Relaxed structures: Sn2SiGeO8

Biaxial strain was applied to Sn2SiGeO8 in the (001) plane. Positive strain is tensile. Indices refer to the conventional cell of the ordered crystal (Immm). The atoms and the rest of the lattice relaxed, so that the only stress is the imposed one.

Sn2SiGeO8 (Immm), +1% biaxial strain in the (001) plane, relaxed in PBE (VASP):
{"group": "Immm", "cell": {"a": 6.128, "b": 6.498, "c": 6.551}, "sites": [["Ge", "2b", 0, 0.5, 0.5], ["O", "4g", 0, 0.2857, 0], ["O", "4h", 0, 0.2111, 0.5], ["O", "8m", 0.2354, 0, 0.179], ["Si", "2a", 0, 0, 0], ["Sn", "4f", 0.2495, 0.5, 0]]}

Sn2SiGeO8 (Immm), +2% biaxial strain in the (001) plane, relaxed in PBE (VASP):
{"group": "Immm", "cell": {"a": 6.189, "b": 6.537, "c": 6.562}, "sites": [["Ge", "2b", 0, 0.5, 0.5], ["O", "4i", 0, 0, 0.2866], ["O", "4j", 0, 0.5, 0.2113], ["O", "8n", 0.2346, 0.1788, 0], ["Si", "2a", 0, 0, 0], ["Sn", "4f", 0.2497, 0, 0.5]]}

Sn2SiGeO8 (Immm), +3% biaxial strain in the (001) plane, relaxed in PBE (VASP):
{"group": "Immm", "cell": {"a": 6.25, "b": 6.523, "c": 6.626}, "sites": [["Ge", "2b", 0, 0.5, 0.5], ["O", "4i", 0, 0, 0.2877], ["O", "4j", 0, 0.5, 0.2117], ["O", "8n", 0.2336, 0.1787, 0], ["Si", "2a", 0, 0, 0], ["Sn", "4f", 0.2498, 0, 0.5]]}

Sn2SiGeO8 (Immm), +3% biaxial strain in the (001) plane, other dimensions held, relaxed in PBE (VASP):
{"group": "Immm", "cell": {"a": 6.25, "b": 6.566, "c": 6.626}, "sites": [["Ge", "2b", 0, 0.5, 0.5], ["O", "4i", 0, 0, 0.2879], ["O", "4j", 0, 0.5, 0.2112], ["O", "8n", 0.2337, 0.1784, 0], ["Si", "2a", 0, 0, 0], ["Sn", "4f", 0.2498, 0, 0.5]]}
